Trigonal RbCsPdC2 from first principles

This crystal was derived from RbKPdC2 (P3m1) by replacing K by Cs.

Method
Structure relaxed by HSE06 in the program VASP. Also run on that structure: TPSS (Quantum ESPRESSO). Relaxed separately: r2SCAN (VASP) and the machine-learned potential PET-OMAD-S.

Computing times, on virtual CPUs of a shared Intel Xeon server
Method | k-points | One run
HSE06 (VASP) | 4×4×4 | not given
r2SCAN (VASP) | 5×5×5 | not given
TPSS (Quantum ESPRESSO) | 5×5×5 | 5.7 min on 1 CPU
TASK (GPAW) | 5×5×5 | not given
PET-OMAD-S | n/a | under 1 s on 1 CPU
One run is the wall time to compute the 5-atom cell from scratch, at fixed geometry with those k-points, plus any analysis of its bands, orbitals and charges, which differs between methods. Semilocal runs correct the energies, forces and stresses of HSE06 (VASP) for a coarse k-mesh, and a single run's time leaves them out.

The formation energy's elemental references include diamond-cubic C.

Structure
The crystal is trigonal (P3m1). Its primitive cell in POSCAR format:
RbCsPdC2
1.0
5.5737 0 0
-2.7869 4.827 0
0 0 5.2897
C Cs Rb Pd
2 1 1 1
Direct
0.6667 0.3333 0.8979
0.6667 0.3333 0.66
0.3333 0.6667 0.5506
0 0 0.9954
0.6667 0.3333 0.2772

Properties
Property | Method and value
Band gap (eV) | HSE06 gives 2.54, r2SCAN gives 1.79, TPSS gives 1.78
Formation energy (eV/atom) | HSE06 gives −0.041, r2SCAN gives −0.093, PET-OMAD-S gives 0.069
Volume per atom (Å³) | HSE06 gives 28.46, r2SCAN gives 28.16, PET-OMAD-S gives 27.04
Bulk modulus (GPa) | PET-OMAD-S gives 32
Harmonic-mean electron mass (m_e) | r2SCAN gives 0.524
Shear modulus (GPa) | PET-OMAD-S gives 15
Highest TO phonon at Γ (cm⁻¹) | PET-OMAD-S gives 1817

In HSE06 the gap is direct; the valence edge is mainly Pd d and C p; the conduction edge is mainly Pd p and C p.

Stability
At 0 K, PBEsol in the program Quantum ESPRESSO finds no imaginary vibration at the zone centre.